Relaxed structures: Cs3RbCd2Pb2

In Cs3RbCd2Pb2, one Pb atom in 8 (8-fold site) was replaced by Al, Sb or Bi. All runs used one cell of 32 atoms, in which the atoms and the lattice relaxed.

Cs3RbCd2Pb2 (Pm), relaxed in r2SCAN (our DFT code):
{"group": "Pm", "cell": {"a": 7.306, "b": 7.007, "c": 7.644, "beta": 106.81}, "sites": [["Cd", "2c", 0.5217, 0.2485, 0.1848], ["Cs", "1a", 0.336, 0, 0.6712], ["Cs", "1a", 0.9892, 0, 0.999], ["Cs", "1b", 0.055, 0.5, 0.3582], ["Pb", "1a", 0.7708, 0, 0.439], ["Pb", "1b", 0.2905, 0.5, 0.9193], ["Rb", "1b", 0.7133, 0.5, 0.6892]]}

Cs3RbCd2Pb2 (Pm), relaxed in PBEsol (our DFT code):
{"group": "Pm", "cell": {"a": 7.234, "b": 6.862, "c": 7.476, "beta": 106.36}, "sites": [["Cd", "2c", 0.5218, 0.2487, 0.1851], ["Cs", "1a", 0.3382, 0, 0.667], ["Cs", "1a", 0.9915, 0, 0.9988], ["Cs", "1b", 0.0534, 0.5, 0.3589], ["Pb", "1a", 0.7784, 0, 0.4408], ["Pb", "1b", 0.284, 0.5, 0.9163], ["Rb", "1b", 0.709, 0.5, 0.6935]]}

Cs3RbCd2Pb2 (Pm), relaxed in HSE06 (VASP):
{"group": "Pm", "cell": {"a": 7.409, "b": 7.051, "c": 7.631, "beta": 106.52}, "sites": [["Cd", "2c", 0.5236, 0.2491, 0.1838], ["Cs", "1a", 0.3379, 0, 0.6663], ["Cs", "1a", 0.9918, 0, 0.998], ["Cs", "1b", 0.0535, 0.5, 0.3599], ["Pb", "1a", 0.7724, 0, 0.4367], ["Pb", "1b", 0.2866, 0.5, 0.9225], ["Rb", "1b", 0.7087, 0.5, 0.6944]]}

Cs3RbCd2Pb2 (Pm), relaxed in M06-SX (VASP):
{"group": "Pm", "cell": {"a": 7.187, "b": 6.951, "c": 7.73, "beta": 106.39}, "sites": [["Cd", "2c", 0.5185, 0.2474, 0.1873], ["Cs", "1a", 0.3377, 0, 0.6757], ["Cs", "1a", 0.9772, 0, 0.9997], ["Cs", "1b", 0.0599, 0.5, 0.3529], ["Pb", "1a", 0.7748, 0, 0.4436], ["Pb", "1b", 0.2943, 0.5, 0.9139], ["Rb", "1b", 0.7172, 0.5, 0.6851]]}

Al substituting for Pb (8-fold site) in Cs3RbCd2Pb2 (Pm), 1 in 8, spin-polarized, relaxed in r2SCAN (our DFT code):
32
Lattice="-5.1153 -7.0256 -7.282 5.1153 -7.0256 7.282 -9.4129 0 7.3438" pbc="T T T"
Cs -8.22 -7.026 -4.85
Al -4.539 -7.026 -3.069
Cd -3.43 -8.748 -1.343
Cd -3.43 -5.303 -1.343
Cs -7.124 -7.026 0.027
Cs -14.45 -7.026 0.084
Pb -2.288 -10.554 0.564
Pb -2.288 -3.497 0.564
Rb -5.84 -10.551 2.29
Rb 1.376 -10.526 2.28
Cs -3.134 -7.026 2.345
Rb -5.84 -3.501 2.29
Rb 1.376 -3.526 2.28
Cs -10.448 -7.026 2.524
Pb -6.767 -7.026 4.136
Pb 0.44 -7.026 4.063
Cs -9.035 -10.563 4.733
Cs -1.789 -10.516 4.686
Cs -9.035 -3.488 4.733
Cs -1.789 -3.535 4.686
Cd 1.71 -8.757 5.929
Cd 1.71 -5.294 5.929
Cd -5.532 -12.335 5.981
Cd -5.542 -8.8 5.989
Cd -5.542 -5.251 5.989
Cd -5.532 -1.716 5.981
Cs -9.364 -7.026 7.322
Cs -2.07 -7.026 7.303
Pb -4.447 -10.574 7.93
Pb -4.447 -3.477 7.93
Cs -5.308 -7.026 9.708
Pb -1.685 -7.026 11.388

Al substituting for Pb (8-fold site) in Cs3RbCd2Pb2 (Pm), 1 in 8, spin-polarized, relaxed in PBEsol (our DFT code):
32
Lattice="-5.1042 -6.8673 -7.1721 5.1042 -6.8673 7.1721 -9.2781 0 7.1527" pbc="T T T"
Cs -8.185 -6.867 -4.766
Al -4.554 -6.867 -3.046
Cd -3.416 -8.557 -1.327
Cd -3.416 -5.177 -1.327
Cs -14.31 -6.867 0.011
Cs -7.068 -6.867 -0.019
Pb -2.21 -10.329 0.563
Pb -2.21 -3.406 0.563
Rb -5.727 -10.311 2.187
Rb 1.413 -10.291 2.221
Rb -5.727 -3.423 2.187
Rb 1.413 -3.444 2.221
Cs -3.111 -6.867 2.299
Cs -10.353 -6.867 2.444
Pb -6.724 -6.867 3.999
Pb 0.401 -6.867 3.969
Cs -8.91 -10.323 4.586
Cs -1.735 -10.277 4.579
Cs -1.735 -3.458 4.579
Cs -8.91 -3.412 4.586
Cd -5.445 -12.056 5.833
Cd -5.455 -8.604 5.842
Cd 1.724 -8.557 5.823
Cd 1.724 -5.177 5.823
Cd -5.455 -5.131 5.842
Cd -5.445 -1.679 5.833
Cs -9.248 -6.867 7.126
Cs -2.022 -6.867 7.155
Pb -4.318 -10.337 7.78
Pb -4.318 -3.398 7.78
Cs -5.228 -6.867 9.523
Pb -1.659 -6.867 11.147

Al substituting for Pb (8-fold site) in Cs3RbCd2Pb2 (Pm), 1 in 8, spin-polarized, relaxed in HSE06 (VASP):
32
Lattice="-5.2519 -7.0562 -7.2992 5.2519 -7.0562 7.2992 -9.5241 0 7.2628" pbc="T T T"
Cs -8.428 -7.056 -4.851
Al -4.673 -7.056 -3.085
Cd -3.502 -8.788 -1.359
Cd -3.502 -5.325 -1.359
Cs -14.734 -7.056 0.006
Cs -7.284 -7.056 -0.01
Pb -2.289 -10.606 0.522
Pb -2.289 -3.506 0.522
Rb -5.867 -10.601 2.204
Rb 1.476 -10.567 2.233
Rb -5.867 -3.511 2.204
Rb 1.476 -3.545 2.233
Cs -3.211 -7.056 2.373
Cs -10.643 -7.056 2.481
Pb -6.889 -7.056 4.102
Pb 0.441 -7.056 4.075
Cs -9.127 -10.604 4.644
Cs -1.751 -10.564 4.637
Cs -9.127 -3.509 4.644
Cs -1.751 -3.549 4.637
Cd -5.604 -12.38 5.937
Cd -5.61 -8.836 5.944
Cd 1.759 -8.802 5.928
Cd -5.61 -5.277 5.944
Cd 1.759 -5.311 5.928
Cd -5.604 -1.732 5.937
Cs -9.513 -7.056 7.263
Cs -2.088 -7.056 7.293
Pb -4.422 -10.616 7.853
Pb -4.422 -3.496 7.853
Cs -5.371 -7.056 9.707
Pb -1.661 -7.056 11.375

Al substituting for Pb (8-fold site) in Cs3RbCd2Pb2 (Pm), 1 in 8, spin-polarized, relaxed in M06-SX (VASP):
32
Lattice="-5.0511 -6.9511 -7.36 5.0511 -6.9511 7.36 -9.2818 0 7.4134" pbc="T T T"
Cs -8.109 -6.951 -4.893
Al -4.5 -6.951 -3.115
Cd -3.338 -8.674 -1.393
Cd -3.338 -5.229 -1.393
Cs -6.977 -6.951 0.014
Cs -14.161 -6.951 0.097
Pb -2.273 -10.471 0.601
Pb -2.273 -3.431 0.601
Rb -5.78 -10.439 2.327
Rb 1.317 -10.417 2.339
Cs -3.083 -6.951 2.308
Rb -5.78 -3.463 2.327
Rb 1.317 -3.485 2.339
Cs -10.328 -6.951 2.553
Pb -6.654 -6.951 4.113
Pb 0.397 -6.951 4.055
Cs -8.938 -10.457 4.8
Cs -1.816 -10.406 4.767
Cs -1.816 -3.496 4.767
Cs -8.938 -3.445 4.8
Cd -5.433 -12.212 6.026
Cd -5.441 -8.699 6.034
Cd 1.71 -8.647 5.963
Cd 1.71 -5.256 5.963
Cd -5.441 -5.204 6.034
Cd -5.433 -1.69 6.026
Cs -9.159 -6.951 7.365
Cs -1.965 -6.951 7.375
Pb -4.438 -10.467 8.068
Pb -4.438 -3.435 8.068
Cs -5.24 -6.951 9.786
Pb -1.676 -6.951 11.469

Sb substituting for Pb (8-fold site) in Cs3RbCd2Pb2 (Pm), 1 in 8, relaxed in r2SCAN (our DFT code):
32
Lattice="-5.1444 -6.8174 -7.4748 5.1444 -6.8174 7.4748 -9.3766 0 7.4698" pbc="T T T"
Sb -4.676 -6.817 -3.31
Cd -3.42 -8.452 -1.36
Cd -3.42 -5.183 -1.36
Cs -14.374 -6.817 -0.007
Cs -7.096 -6.817 0
Pb -2.327 -10.207 0.544
Pb -2.327 -3.428 0.544
Rb -5.885 -10.212 2.341
Rb -5.885 -3.423 2.341
Rb 1.39 -10.233 2.355
Rb 1.39 -3.402 2.355
Cs -10.388 -6.817 2.531
Cs -3.095 -6.817 2.511
Pb 0.473 -6.817 4.106
Pb -6.759 -6.817 4.208
Cs -9.039 -10.247 4.787
Cs -1.825 -10.248 4.793
Cs -9.039 -3.388 4.787
Cs -1.825 -3.387 4.793
Cd 1.727 -8.486 6.038
Cd 1.727 -5.149 6.038
Cd -5.497 -11.962 6.099
Cd -5.51 -8.533 6.11
Cd -5.51 -5.101 6.11
Cd -5.497 -1.672 6.099
Cs -9.204 -6.817 7.528
Cs -1.967 -6.817 7.476
Pb -4.403 -10.256 8.1
Pb -4.403 -3.379 8.1
Cs -5.202 -6.817 9.926
Cs 2.033 -6.817 9.889
Pb -1.596 -6.817 11.632

Sb substituting for Pb (8-fold site) in Cs3RbCd2Pb2 (Pm), 1 in 8, relaxed in PBEsol (our DFT code):
32
Lattice="-5.1539 -6.7021 -7.3083 5.1539 -6.7021 7.3083 -9.2814 0 7.226" pbc="T T T"
Sb -4.703 -6.702 -3.252
Cd -3.414 -8.33 -1.354
Cd -3.414 -5.074 -1.354
Cs -14.324 -6.702 -0.085
Cs -7.089 -6.702 -0.037
Pb -2.252 -10.031 0.541
Pb -2.252 -3.373 0.541
Rb -5.784 -10.045 2.216
Rb -5.784 -3.359 2.216
Rb 1.449 -10.063 2.263
Rb 1.449 -3.341 2.263
Cs -10.343 -6.702 2.438
Cs -3.102 -6.702 2.456
Pb -6.745 -6.702 4.041
Pb 0.43 -6.702 4
Cs -8.931 -10.065 4.606
Cs -8.931 -3.339 4.606
Cs -1.762 -10.077 4.653
Cs -1.762 -3.327 4.653
Cd -5.44 -11.761 5.917
Cd -5.448 -8.388 5.922
Cd 1.742 -8.349 5.897
Cd 1.742 -5.056 5.897
Cd -5.448 -5.016 5.922
Cd -5.44 -1.643 5.917
Cs -9.148 -6.702 7.271
Cs -1.962 -6.702 7.273
Pb -4.281 -10.081 7.886
Pb -4.281 -3.323 7.886
Cs -5.161 -6.702 9.681
Cs 2.043 -6.702 9.679
Pb -1.582 -6.702 11.307

Sb substituting for Pb (8-fold site) in Cs3RbCd2Pb2 (Pm), 1 in 8, relaxed in HSE06 (VASP):
32
Lattice="-5.2922 -6.9674 -7.3981 5.2922 -6.9674 7.3981 -9.5821 0 7.3491" pbc="T T T"
Sb -4.807 -6.967 -3.218
Cd -3.528 -8.711 -1.385
Cd -3.528 -5.224 -1.385
Cs -14.795 -6.967 -0.055
Cs -7.339 -6.967 0.003
Pb -2.321 -10.41 0.514
Pb -2.321 -3.525 0.514
Rb -5.934 -10.451 2.257
Rb 1.517 -10.443 2.272
Rb -5.934 -3.484 2.257
Rb 1.517 -3.492 2.272
Cs -10.701 -6.967 2.488
Cs -3.226 -6.967 2.501
Pb 0.472 -6.967 4.128
Pb -6.933 -6.967 4.154
Cs -9.169 -10.46 4.688
Cs -1.796 -10.468 4.729
Cs -9.169 -3.475 4.688
Cs -1.796 -3.467 4.729
Cd -5.635 -12.222 6.011
Cd -5.643 -8.723 6.019
Cd 1.767 -8.716 5.982
Cd -5.643 -5.212 6.019
Cd 1.767 -5.219 5.982
Cd -5.635 -1.713 6.011
Cs -9.468 -6.967 7.397
Cs -2.083 -6.967 7.392
Pb -4.456 -10.481 7.954
Pb -4.456 -3.454 7.954
Cs -5.366 -6.967 9.832
Cs 2.059 -6.967 9.807
Pb -1.631 -6.967 11.51

Bi substituting for Pb (8-fold site) in Cs3RbCd2Pb2 (Pm), 1 in 8, relaxed in r2SCAN (our DFT code):
32
Lattice="-5.1521 -6.8456 -7.479 5.1521 -6.8456 7.479 -9.3957 0 7.4789" pbc="T T T"
Bi -4.696 -6.846 -3.344
Cd -3.41 -8.507 -1.336
Cd -3.41 -5.184 -1.336
Cs -14.421 -6.846 -0.031
Cs -7.114 -6.846 0.008
Pb -2.321 -10.261 0.57
Pb -2.321 -3.43 0.57
Rb 1.404 -10.251 2.336
Rb 1.404 -3.441 2.336
Rb -5.897 -10.255 2.351
Rb -5.897 -3.436 2.351
Cs -10.389 -6.846 2.508
Cs -3.102 -6.846 2.515
Pb 0.488 -6.846 4.129
Pb -6.775 -6.846 4.215
Cs -9.063 -10.283 4.795
Cs -1.833 -10.269 4.8
Cs -9.063 -3.408 4.795
Cs -1.833 -3.422 4.8
Cd -5.514 -12.009 6.106
Cd -5.523 -8.563 6.115
Cd 1.731 -8.535 6.051
Cd 1.731 -5.156 6.051
Cd -5.523 -5.128 6.115
Cd -5.514 -1.682 6.106
Cs -9.228 -6.846 7.533
Cs -1.98 -6.846 7.483
Pb -4.409 -10.292 8.096
Pb -4.409 -3.399 8.096
Cs -5.209 -6.846 9.934
Cs 1.999 -6.846 9.883
Pb -1.61 -6.846 11.652

Bi substituting for Pb (8-fold site) in Cs3RbCd2Pb2 (Pm), 1 in 8, relaxed in PBEsol (our DFT code):
32
Lattice="-5.1448 -6.7167 -7.3339 5.1448 -6.7167 7.3339 -9.2748 0 7.2596" pbc="T T T"
Bi -4.71 -6.717 -3.298
Cd -3.393 -8.365 -1.331
Cd -3.393 -5.069 -1.331
Cs -14.315 -6.717 -0.103
Cs -7.079 -6.717 -0.029
Pb -2.243 -10.069 0.568
Pb -2.243 -3.365 0.568
Rb -5.785 -10.064 2.237
Rb -5.785 -3.369 2.237
Rb 1.447 -10.061 2.262
Rb 1.447 -3.372 2.262
Cs -10.31 -6.717 2.423
Cs -3.093 -6.717 2.459
Pb 0.446 -6.717 4.029
Pb -6.737 -6.717 4.063
Cs -8.939 -10.083 4.63
Cs -8.939 -3.35 4.63
Cs -1.779 -10.076 4.675
Cs -1.779 -3.358 4.675
Cd -5.438 -11.785 5.941
Cd -5.445 -8.401 5.948
Cd 1.741 -8.377 5.927
Cd 1.741 -5.057 5.927
Cd -5.445 -5.033 5.948
Cd -5.438 -1.649 5.941
Cs -9.136 -6.717 7.303
Cs -1.953 -6.717 7.304
Pb -4.284 -10.098 7.911
Pb -4.284 -3.335 7.911
Cs -5.148 -6.717 9.714
Cs 2.007 -6.717 9.699
Pb -1.588 -6.717 11.359

Bi substituting for Pb (8-fold site) in Cs3RbCd2Pb2 (Pm), 1 in 8, relaxed in HSE06 (our DFT code):
32
Lattice="-5.316 -6.9814 -7.4362 5.316 -6.9814 7.4362 -9.6038 0 7.3734" pbc="T T T"
Bi -4.84 -6.981 -3.284
Cd -3.517 -8.705 -1.352
Cd -3.517 -5.257 -1.352
Cs -14.849 -6.981 -0.09
Cs -7.376 -6.981 -0.01
Pb -2.342 -10.452 0.518
Pb -2.342 -3.511 0.518
Rb -5.954 -10.465 2.266
Rb 1.534 -10.452 2.271
Rb -5.954 -3.498 2.266
Rb 1.534 -3.511 2.271
Cs -10.704 -6.981 2.459
Cs -3.229 -6.981 2.514
Pb -6.952 -6.981 4.177
Pb 0.482 -6.981 4.153
Cs -9.201 -10.477 4.699
Cs -9.201 -3.486 4.699
Cs -1.792 -10.469 4.752
Cs -1.792 -3.494 4.752
Cd -5.65 -12.245 6.034
Cd -5.653 -8.729 6.042
Cd 1.79 -8.706 6.021
Cd 1.79 -5.257 6.021
Cd -5.653 -5.234 6.042
Cd -5.65 -1.717 6.034
Cs -9.491 -6.981 7.418
Cs -2.077 -6.981 7.428
Pb -4.464 -10.496 7.967
Pb -4.464 -3.467 7.967
Cs -5.366 -6.981 9.868
Cs 2.043 -6.981 9.852
Pb -1.632 -6.981 11.58
